Relaxed structures: Al4PAs3

The amount of C in Al4PAs3 was varied, by putting it in place of one As atom (site 2 of 2) in cells of 48, 32 and 16 atoms. In each cell the atoms and the lattice relaxed.

C substituting for As (site 2 of 2) in Al4PAs3 (Amm2), 5.56% C, relaxed in PBEsol:
{"group": "C2", "cell": {"a": 17.609, "b": 11.169, "c": 11.126, "beta": 108.57}, "sites": [["Al", "4c", 0.0691, 0.4395, 0.9318], ["Al", "4c", 0.0699, 0.643, 0.1396], ["Al", "4c", 0.0822, 0.1664, 0.1642], ["Al", "4c", 0.0823, 0.6638, 0.6659], ["Al", "4c", 0.0832, 0.9137, 0.4128], ["Al", "4c", 0.0833, 0.4212, 0.4144], ["Al", "4c", 0.0836, 0.9203, 0.9166], ["Al", "4c", 0.0846, 0.1672, 0.673], ["Al", "4c", 0.2449, 0.6632, 0.49], ["Al", "4c", 0.247, 0.1692, 0.9966], ["Al", "4c", 0.2483, 0.4216, 0.2494], ["Al", "4c", 0.25, 0.9136, 0.2452], ["As", "2b", 0, 0.0413, 0.5], ["As", "4c", 0.001, 0.785, 0.2436], ["As", "4c", 0.002, 0.298, 0.7573], ["As", "4c", 0.162, 0.7852, 0.0827], ["As", "4c", 0.1626, 0.2981, 0.0787], ["As", "4c", 0.1649, 0.5392, 0.8399], ["As", "4c", 0.1663, 0.2912, 0.5827], ["As", "4c", 0.1671, 0.7912, 0.5842], ["As", "4c", 0.1692, 0.0423, 0.3345], ["C", "2a", 0, 0.5421, 0], ["P", "2a", 0, 0.0416, 0], ["P", "2b", 0, 0.5407, 0.5], ["P", "4c", 0.1615, 0.543, 0.3233], ["P", "4c", 0.167, 0.0412, 0.8337]]}

C substituting for As (site 2 of 2) in Al4PAs3 (Amm2), 8.33% C, relaxed in PBEsol:
{"group": "Cmm2", "cell": {"a": 7.839, "b": 15.705, "c": 11.082}, "sites": [["Al", "4c", 0.25, 0.25, 0.5052], ["Al", "4c", 0.25, 0.25, 0.9928], ["Al", "4d", 0.2096, 0.5, 0.5229], ["Al", "4d", 0.2493, 0, 0.0025], ["Al", "4e", 0, 0.119, 0.2553], ["Al", "4e", 0, 0.129, 0.7464], ["Al", "4e", 0, 0.3764, 0.2484], ["Al", "4e", 0, 0.3944, 0.7244], ["As", "2a", 0, 0, 0.6208], ["As", "4e", 0, 0.2464, 0.1259], ["As", "8f", 0.2411, 0.3772, 0.868], ["As", "8f", 0.2462, 0.3789, 0.3827], ["C", "2b", 0, 0.5, 0.6249], ["P", "2a", 0, 0, 0.1249], ["P", "2b", 0, 0.5, 0.1246], ["P", "4e", 0, 0.256, 0.6271]]}

C substituting for As (site 2 of 2) in Al4PAs3 (Amm2), 16.7% C, relaxed in PBEsol:
16
Lattice="-3.8741 3.8529 -5.4785 3.8741 3.8529 -5.4785 3.8741 -3.8529 -5.4785" pbc="T T T"
As 3.818 1.969 -12.326
Al 3.918 0 -10.921
Al 7.704 0 -10.921
As 1.937 3.853 -9.659
P 1.937 0 -9.603
P 5.811 0 -9.531
Al 1.937 -1.909 -8.212
Al 1.937 1.909 -8.212
As 3.93 -1.884 -6.847
As -0.056 1.884 -6.847
As 3.93 1.884 -6.847
Al 0.302 0 -5.276
Al 3.572 0 -5.276
C 1.937 0 -4.105
Al 1.937 -1.679 -2.971
Al 1.937 1.679 -2.971
